Crystal record: Mg7SeTe6 (R-3m)

This crystal was built from Cd7SeTe6 (R-3m; itself made from CdTe by substitution) by replacing Cd by Mg.

We optimised the atoms and lattice with plane-wave PBE in VASP, keeping the symmetry. For comparison we relaxed it with the machine-learned potential PET-OMAD-S.

Computing times, on virtual CPUs of a shared server
Method | k-points | One run
PBE (VASP) | 9×9×9 | 2.7 min on 8 CPUs
PET-OMAD-S | n/a | under 1 s on 1 CPU
One run is the wall time to compute the 14-atom cell from scratch, at fixed geometry with those k-points, plus any analysis of its bands, orbitals and charges, which differs between methods.

Spin-orbit coupling is left out of the properties listed below, though the crystal holds Te.

The crystal is trigonal, R-3m (No. 166, hexagonal axes), with a = 4.178 Å, c = 71.626 Å. Its sites are Se 3b (0, 0, 1/2); Mg 6c (0, 0, 0.1454), 6c (0, 0, 0.4302), 6c (0, 0, 0.2849), 3a (0, 0, 0); Te 6c (0, 0, 0.2122), 6c (0, 0, 0.0727), 6c (0, 0, 0.3576).

Property | PBE | PET-OMAD-S
Band gap (eV) | 0.43 | n/a
Formation energy (eV/atom) | −0.860 | −0.881
Volume per atom (Å³) | 25.78 | 24.90
Bulk modulus (GPa) | n/a | 50
Harmonic-mean electron mass (m_e) | 0.218 | n/a
Harmonic-mean hole mass (m_e) | 0.36 | n/a

In PBE the gap is indirect; the valence edge is mainly Te p; the conduction edge is mainly Mg s.

At 0 K, PET-OMAD-S finds no imaginary vibration in a supercell of 56 atoms.